Relaxed structures: K2Au2GeSe4

Films of K2Au2GeSe4 with (010) faces were cut to different thicknesses. Each has the bulk's composition, and bare surfaces. Indices refer to the conventional cell of the ordered crystal (Fddd). The in-plane lattice was held at the bulk's, and all atoms relaxed.

The (010) surface of K2Au2GeSe4 (Fddd), 7.0 Å film, relaxed in PBE:
18
Lattice="12.2103 0 0 -1.7363 6.2759 0 0 0 19.4372" pbc="T T F"
Se 4.317 0.817 6.635
Se 6.157 5.459 6.635
Ge 6.105 0 8.011
Au 3.76 2.696 8.091
Au 6.714 3.58 8.091
K 9.977 1.197 8.284
K 0.497 5.079 8.284
Se 7.003 1.637 9.581
Se 3.471 4.639 9.581
Se 0.897 1.637 9.856
Se 9.577 4.639 9.856
K 3.872 1.197 11.153
K 6.602 5.079 11.153
Au 9.865 2.696 11.346
Au 0.609 3.58 11.346
Ge 0 0 11.426
Se 10.422 0.817 12.802
Se 0.052 5.459 12.802

The (010) surface of K2Au2GeSe4 (Fddd), 10.5 Å film, relaxed in PBE:
27
Lattice="12.2103 0 0 -1.7363 6.2759 0 0 0 22.9334" pbc="T T F"
Se 4.316 0.834 6.558
Se 6.158 5.442 6.558
Ge 6.105 0 7.925
Au 3.752 2.68 8.053
Au 6.722 3.596 8.053
K 9.935 1.115 8.273
K 0.539 5.161 8.273
Se 7.005 1.63 9.498
Se 3.469 4.646 9.498
Se 1.02 1.629 9.986
Se 9.454 4.647 9.986
Ge 0 0 11.467
K 4.187 1.158 11.467
Au 9.826 2.718 11.467
Au 0.648 3.558 11.467
K 6.287 5.117 11.467
Se 10.499 0.873 12.947
Se -0.025 5.403 12.947
Se 6.846 2.202 13.435
Se 3.628 4.073 13.435
K 1.379 2.126 14.66
K 9.095 4.15 14.66
Au 7.614 0.37 14.88
Au 2.86 5.906 14.88
Ge 5.237 3.138 15.009
Se 4.131 1.503 16.375
Se 6.343 4.773 16.375
